Relaxed structures: MnPtO4

In MnPtO4, every Mn atom was replaced by V, Mo or Sn. Each began in the structure of MnPtO4, and the atoms and the lattice relaxed within its symmetry.

MnPtO4 (I41md), spin-polarized, relaxed in PBEsol:
{"group": "I4_1md", "cell": {"a": 6.291, "c": 6.014}, "sites": [["Mn", "4a", 0, 0, 0.2429], ["O", "8b", 0, 0.3038, 0.2586], ["O", "8b", 0, 0.3109, 0.7359], ["Pt", "4a", 0, 0, 0.7483]]}

MnPtO4 (I41md), spin-polarized, relaxed in HSE06:
{"group": "I4_1md", "cell": {"a": 6.3, "c": 5.991}, "sites": [["Mn", "4a", 0, 0, 0.2446], ["O", "8b", 0, 0.3043, 0.2582], ["O", "8b", 0, 0.3106, 0.736], ["Pt", "4a", 0, 0, 0.7471]]}

VPtO4 (I41md), spin-polarized, not the ground state, relaxed in PBEsol:
{"group": "I4_1md", "cell": {"a": 6.372, "c": 6.071}, "sites": [["O", "8b", 0, 0.3038, 0.2561], ["O", "8b", 0, 0.3106, 0.7368], ["Pt", "4a", 0, 0, 0.7492], ["V", "4a", 0, 0, 0.2452]]}

VPtO4 (I41md), spin-polarized, not the ground state, relaxed in HSE06:
{"group": "I4_1md", "cell": {"a": 6.339, "c": 6.085}, "sites": [["O", "8b", 0, 0.3023, 0.2527], ["O", "8b", 0, 0.3102, 0.7395], ["Pt", "4a", 0, 0, 0.749], ["V", "4a", 0, 0, 0.2469]]}

MoPtO4 (I41md), relaxed in PBEsol:
{"group": "I4_1md", "cell": {"a": 6.523, "c": 6.272}, "sites": [["Mo", "4a", 0, 0, 0.2482], ["O", "8b", 0, 0.3039, 0.2523], ["O", "8b", 0, 0.3136, 0.7397], ["Pt", "4a", 0, 0, 0.748]]}

MoPtO4 (I41md), relaxed in HSE06:
{"group": "I4_1md", "cell": {"a": 6.405, "c": 6.391}, "sites": [["Mo", "4a", 0, 0, 0.2599], ["O", "8b", 0, 0.2965, 0.2354], ["O", "8b", 0, 0.3121, 0.7497], ["Pt", "4a", 0, 0, 0.7501]]}

MoPtO4 (I41md), held on the lattice of MnPtO4, relaxed in r2SCAN:
{"group": "I4_1md", "cell": {"a": 6.322, "c": 6.024}, "sites": [["Mo", "4a", 0, 0, 0.248], ["O", "8b", 0, 0.3017, 0.2485], ["O", "8b", 0, 0.3087, 0.7431], ["Pt", "4a", 0, 0, 0.749]]}

MoPtO4 (I41md), held on the lattice of MnPtO4, relaxed in PBEsol:
{"group": "I4_1md", "cell": {"a": 6.291, "c": 6.014}, "sites": [["Mo", "4a", 0, 0, 0.2473], ["O", "8b", 0, 0.3027, 0.2494], ["O", "8b", 0, 0.3087, 0.7426], ["Pt", "4a", 0, 0, 0.749]]}

MoPtO4 (I41md), held on the lattice of MnPtO4, relaxed in HSE06:
{"group": "I4_1md", "cell": {"a": 6.3, "c": 5.992}, "sites": [["Mo", "4a", 0, 0, 0.255], ["O", "8b", 0, 0.296, 0.2381], ["O", "8b", 0, 0.3072, 0.7493], ["Pt", "4a", 0, 0, 0.7503]]}
